CdTaVO6 (Cm)

CdTaVO6 was derived from CdV2O6 (C2/m) by replacing 50% of the V by Ta in an ordered pattern.

Method
The geometry is from PBEsol (VASP, 520 eV cutoff) under symmetry constraints. Single-point runs followed with the hybrid PBE0 (VASP). Values from the machine-learned potential SevenNet-0 follow a separate relaxation.

Computing times, on virtual CPUs of a shared server
Method | k-points | One run
PBEsol (VASP) | 7×7×4 | not given
r2SCAN (GPAW) | 7×7×4 | 9.9 min on 6 CPUs
PBE0 (VASP) | 4×4×2 | not given
SevenNet-0 | n/a | under 1 s on 1 CPU
One run is the wall time to compute the 9-atom cell from scratch, at fixed geometry with those k-points, plus any analysis of its bands, orbitals and charges, which differs between methods.

The PBE0 k-mesh misses a band edge, which was reached by a step of 0.14 eV along the PBEsol bands. In PBEsol, the conduction edge lies off the points of symmetry and was only roughly located, which at times puts the electron mass 10% or more off.

Properties
Property | Method and value
Band gap (eV) | PBEsol gives 2.03, PBE0 gives 4.19
Formation energy (eV/atom) | PBEsol gives −2.327
Volume per atom (Å³) | PBEsol gives 12.54, SevenNet-0 gives 13.12
Bulk modulus (GPa) | SevenNet-0 gives 99
Harmonic-mean electron mass (m_e) | PBEsol gives 2.639

In PBEsol the gap is indirect; the valence edge is mainly O p; the conduction edge is mainly V d. In Quantum ESPRESSO, PBEsol gives a harmonic-mean electron mass of 2.366 m_e.

Stability
At 0 K, PBEsol finds it unstable, with imaginary vibration at the zone centre (down to 45i cm⁻¹).

Structure
{"space_group": "Cm (No. 8)", "abc_angstrom": [9.641, 3.689, 6.993], "angles": [90, 114.85, 90], "sites": [["O", "2a", 0.0125, 0, 0.6925], ["O", "2a", 0.9752, 0, 0.3092], ["O", "2a", 0.3422, 0, 0.8899], ["O", "2a", 0.6703, 0, 0.133], ["O", "2a", 0.3053, 0, 0.4283], ["O", "2a", 0.6952, 0, 0.5511], ["Ta", "2a", 0.1805, 0, 0.6277], ["V", "2a", 0.8202, 0, 0.3678], ["Cd", "2a", 0.9985, 0, 0.0006]]}